Relaxed structures: Cs2HfS3

Films of Cs2HfS3 with (010) faces were cut to different thicknesses. Each has the bulk's composition, and bare surfaces. Indices refer to the conventional cell of the ordered crystal (P21/m). The in-plane lattice was held at the bulk's, and all atoms relaxed.

The (010) surface of Cs2HfS3 (P21/m), 3.9 Å film, relaxed in PBEsol (GPAW):
12
Lattice="10.8139 -0.002 0 -1.0196 8.2019 0 0 0 14.9284" pbc="T T F"
Cs 6.036 1.046 5.65
S 4.415 4.472 5.819
S 8.226 3.642 6.33
Cs -0.433 6.317 6.579
Hf 6.409 4.836 7.184
S 2.847 1.097 7.368
S 6.947 7.103 7.561
Hf 3.385 3.364 7.745
Cs 10.227 1.883 8.35
S 1.568 4.558 8.599
S 5.38 3.727 9.11
Cs 3.758 7.154 9.279

The (010) surface of Cs2HfS3 (P21/m), 5.8 Å film, relaxed in PBEsol (GPAW):
18
Lattice="10.8139 -0.002 0 -1.0196 8.2019 0 0 0 16.8569" pbc="T T F"
Cs 5.945 0.677 4.964
S 3.112 5.937 5.271
Cs -0.354 5.148 5.558
S 3.061 2.019 5.909
S 8.161 2.81 6.505
Hf 3.385 4.166 6.738
Cs 10.639 1.321 8.428
Hf 7.626 4.05 8.428
S 1.648 4.498 8.428
S 5.169 4.646 8.428
S 8.876 6.042 8.428
Cs 2.677 7.875 8.428
Hf 3.385 4.166 10.119
S 8.161 2.81 10.352
S 3.061 2.019 10.947
Cs -0.354 5.148 11.299
S 3.112 5.937 11.586
Cs 5.945 0.677 11.893

The (010) surface of Cs2HfS3 (P21/m), 7.7 Å film, relaxed in PBEsol (GPAW):
24
Lattice="10.8139 -0.002 0 -1.0196 8.2019 0 0 0 18.7853" pbc="T T F"
Cs 6.322 0.561 5.825
S 2.622 1.723 5.914
Cs -0.586 5.564 5.975
S 4.76 5.308 6.395
S 7.967 3.351 6.614
Hf 3.448 3.476 7.227
S 7.754 6.863 7.874
Hf 6.662 4.718 8.037
Cs 10.531 1.73 8.056
Cs 2.542 7.631 8.433
S 1.737 4.341 8.668
S 4.988 2.546 8.764
S 4.807 5.654 10.021
S 8.058 3.859 10.117
Cs 7.253 0.569 10.352
Hf 3.132 3.481 10.749
Cs -0.737 6.47 10.729
S 2.041 1.337 10.912
Hf 6.347 4.724 11.558
S 1.827 4.849 12.171
S 5.034 2.892 12.39
Cs 10.38 2.636 12.81
S 7.172 6.477 12.871
Cs 3.473 7.639 12.96
